Relaxed structures: NaSi

In NaSi, every Na atom was replaced by Li, K or Rb. Each began in the structure of NaSi, and the atoms and the lattice relaxed within its symmetry.

NaSi (P3m1), relaxed in r2SCAN+D3(BJ) (VASP):
{"group": "P3m1", "cell": {"a": 3.82, "c": 8.085}, "sites": [["Na", "1a", 0, 0, 0.9961], ["Na", "1b", "1/3", "2/3", 0.3835], ["Si", "1a", 0, 0, 0.6277], ["Si", "1c", "2/3", "1/3", 0.7281]]}

NaSi (P3m1), relaxed in rev-vdW-DF2 (VASP):
{"group": "P3m1", "cell": {"a": 3.839, "c": 8.136}, "sites": [["Na", "1a", 0, 0, 0.9998], ["Na", "1b", "1/3", "2/3", 0.378], ["Si", "1a", 0, 0, 0.6272], ["Si", "1c", "2/3", "1/3", 0.7303]]}

NaSi (P3m1), relaxed in LDA (GPAW):
{"group": "P3m1", "cell": {"a": 3.792, "c": 7.956}, "sites": [["Na", "1a", 0, 0, 0.9992], ["Na", "1b", "1/3", "2/3", 0.3794], ["Si", "1a", 0, 0, 0.626], ["Si", "1c", "2/3", "1/3", 0.7309]]}

NaSi (P3m1), relaxed in vdW-DF-cx (SIESTA):
{"group": "P3m1", "cell": {"a": 3.86, "c": 8.183}, "sites": [["Na", "1a", 0, 0, 0.9988], ["Na", "1b", "1/3", "2/3", 0.379], ["Si", "1a", 0, 0, 0.6265], ["Si", "1c", "2/3", "1/3", 0.7311]]}

LiSi (P3m1), unstable to distortion according to a learned potential, relaxed in r2SCAN+D3(BJ) (VASP):
{"group": "P3m1", "cell": {"a": 3.78, "c": 5.374}, "sites": [["Li", "1a", 0, 0, 0.0499], ["Li", "1b", "1/3", "2/3", 0.341], ["Si", "1a", 0, 0, 0.5792], ["Si", "1c", "2/3", "1/3", 0.7653]]}

LiSi (P3m1), unstable to distortion according to a learned potential, relaxed in rev-vdW-DF2 (VASP):
{"group": "P3m1", "cell": {"a": 3.811, "c": 5.435}, "sites": [["Li", "1a", 0, 0, 0.0488], ["Li", "1b", "1/3", "2/3", 0.3413], ["Si", "1a", 0, 0, 0.5788], ["Si", "1c", "2/3", "1/3", 0.7665]]}

LiSi (P3m1), unstable to distortion according to a learned potential, relaxed in LDA (GPAW):
{"group": "P3m1", "cell": {"a": 3.765, "c": 5.372}, "sites": [["Li", "1a", 0, 0, 0.0488], ["Li", "1b", "1/3", "2/3", 0.3411], ["Si", "1a", 0, 0, 0.5795], ["Si", "1c", "2/3", "1/3", 0.766]]}

LiSi (P3m1), unstable to distortion according to a learned potential, relaxed in vdW-DF-cx (SIESTA):
{"group": "P3m1", "cell": {"a": 3.84, "c": 5.529}, "sites": [["Li", "1a", 0, 0, 0.0508], ["Li", "1b", "1/3", "2/3", 0.3402], ["Si", "1a", 0, 0, 0.5801], ["Si", "1c", "2/3", "1/3", 0.7643]]}

KSi (P3m1), relaxed in r2SCAN+D3(BJ) (VASP):
{"group": "P3m1", "cell": {"a": 3.951, "c": 9.871}, "sites": [["K", "1a", 0, 0, 0.9785], ["K", "1b", "1/3", "2/3", 0.4016], ["Si", "1a", 0, 0, 0.6417], ["Si", "1c", "2/3", "1/3", 0.7136]]}

KSi (P3m1), relaxed in rev-vdW-DF2 (VASP):
{"group": "P3m1", "cell": {"a": 3.968, "c": 9.812}, "sites": [["K", "1a", 0, 0, 0.9814], ["K", "1b", "1/3", "2/3", 0.3983], ["Si", "1a", 0, 0, 0.6394], ["Si", "1c", "2/3", "1/3", 0.7163]]}

KSi (P3m1), relaxed in LDA (GPAW):
{"group": "P3m1", "cell": {"a": 3.912, "c": 9.59}, "sites": [["K", "1a", 0, 0, 0.9801], ["K", "1b", "1/3", "2/3", 0.4004], ["Si", "1a", 0, 0, 0.6386], ["Si", "1c", "2/3", "1/3", 0.7163]]}

KSi (P3m1), relaxed in vdW-DF-cx (SIESTA):
{"group": "P3m1", "cell": {"a": 3.984, "c": 9.683}, "sites": [["K", "1a", 0, 0, 0.9827], ["K", "1b", "1/3", "2/3", 0.397], ["Si", "1a", 0, 0, 0.6376], ["Si", "1c", "2/3", "1/3", 0.7181]]}

RbSi (P3m1), relaxed in r2SCAN+D3(BJ) (VASP):
{"group": "P3m1", "cell": {"a": 3.986, "c": 10.535}, "sites": [["Rb", "1a", 0, 0, 0.9734], ["Rb", "1b", "1/3", "2/3", 0.4059], ["Si", "1a", 0, 0, 0.6452], ["Si", "1c", "2/3", "1/3", 0.7108]]}

RbSi (P3m1), relaxed in rev-vdW-DF2 (VASP):
{"group": "P3m1", "cell": {"a": 4.004, "c": 10.407}, "sites": [["Rb", "1a", 0, 0, 0.9774], ["Rb", "1b", "1/3", "2/3", 0.4017], ["Si", "1a", 0, 0, 0.6429], ["Si", "1c", "2/3", "1/3", 0.7134]]}

RbSi (P3m1), relaxed in LDA (GPAW):
{"group": "P3m1", "cell": {"a": 3.945, "c": 10.197}, "sites": [["Rb", "1a", 0, 0, 0.9764], ["Rb", "1b", "1/3", "2/3", 0.4034], ["Si", "1a", 0, 0, 0.6425], ["Si", "1c", "2/3", "1/3", 0.7132]]}

RbSi (P3m1), relaxed in vdW-DF-cx (SIESTA):
{"group": "P3m1", "cell": {"a": 4.018, "c": 10.169}, "sites": [["Rb", "1a", 0, 0, 0.9812], ["Rb", "1b", "1/3", "2/3", 0.3979], ["Si", "1a", 0, 0, 0.6407], ["Si", "1c", "2/3", "1/3", 0.7155]]}
